Relaxed structures: Fe3Ni

Films of Fe3Ni with (111) faces were cut to different thicknesses. Each has the bulk's composition, and bare surfaces. The in-plane lattice was held at the bulk's, and all atoms relaxed.

The (111) surface of Fe3Ni (Pm-3m), 4.1 Å film, spin-polarized, relaxed in PBE (VASP):
8
Lattice="5.0811 0 0 -2.5405 4.4003 0 0 0 15.0744" pbc="T T F"
Fe 0 1.459 6.481
Fe -1.277 3.671 6.481
Fe 1.277 3.671 6.481
Ni 2.541 1.467 6.573
Ni 0 2.934 8.501
Fe 1.264 0.73 8.594
Fe 3.817 0.73 8.594
Fe 2.541 2.941 8.594

The (111) surface of Fe3Ni (Pm-3m), 6.2 Å film, spin-polarized, relaxed in PBE (VASP):
12
Lattice="5.0811 0 0 -2.5405 4.4003 0 0 0 17.1488" pbc="T T F"
Fe 0 1.478 6.489
Ni 2.541 1.467 6.521
Fe -1.261 3.662 6.489
Fe 1.261 3.662 6.489
Fe 1.27 0.733 8.574
Fe 3.811 0.733 8.574
Ni 0 2.934 8.574
Fe 2.541 2.934 8.574
Ni 0 0 10.628
Fe -1.261 2.206 10.659
Fe 1.261 2.206 10.659
Fe 0 4.39 10.659

The (111) surface of Fe3Ni (Pm-3m), 8.3 Å film, spin-polarized, relaxed in PBE (VASP):
16
Lattice="5.0811 0 0 -2.5405 4.4003 0 0 0 19.2231" pbc="T T F"
Fe 0 1.472 6.494
Ni 2.541 1.467 6.547
Fe -1.265 3.664 6.494
Fe 1.265 3.664 6.494
Ni 0 2.934 8.544
Fe 1.259 0.727 8.588
Fe 3.822 0.727 8.588
Fe 2.541 2.946 8.588
Fe -1.259 2.206 10.635
Fe 1.259 2.206 10.635
Fe 0 4.388 10.635
Ni 0 0 10.679
Fe 0 1.461 12.729
Ni 2.541 1.467 12.676
Fe -1.275 3.67 12.729
Fe 1.275 3.67 12.729
